Relaxed structures: HfTe2

Biaxial strain was applied to a sheet of HfTe2 in its plane. Positive strain is tensile. Only the atoms relaxed in the strained cells.

A sheet of HfTe2, relaxed in PBE:
3
Lattice="3.9837 0 0 -1.9919 3.45 0 0 0 16.5833" pbc="T T F"
Te 1.992 1.15 6.524
Hf 0 0 8.292
Te 0 2.3 10.059

A sheet of HfTe2, +1% biaxial strain in its plane, relaxed in PBE:
3
Lattice="4.0236 0 0 -2.0118 3.4845 0 0 0 16.5833" pbc="T T F"
Te 2.012 1.161 6.542
Hf 0 0 8.292
Te 0 2.323 10.041

A sheet of HfTe2, +2% biaxial strain in its plane, relaxed in PBE:
3
Lattice="4.0634 0 0 -2.0317 3.519 0 0 0 16.5833" pbc="T T F"
Te 2.032 1.173 6.559
Hf 0 0 8.292
Te 0 2.346 10.024

A sheet of HfTe2, +3% biaxial strain in its plane, relaxed in PBE:
3
Lattice="4.1032 0 0 -2.0516 3.5535 0 0 0 16.5833" pbc="T T F"
Te 2.052 1.184 6.578
Hf 0 0 8.292
Te 0 2.369 10.005
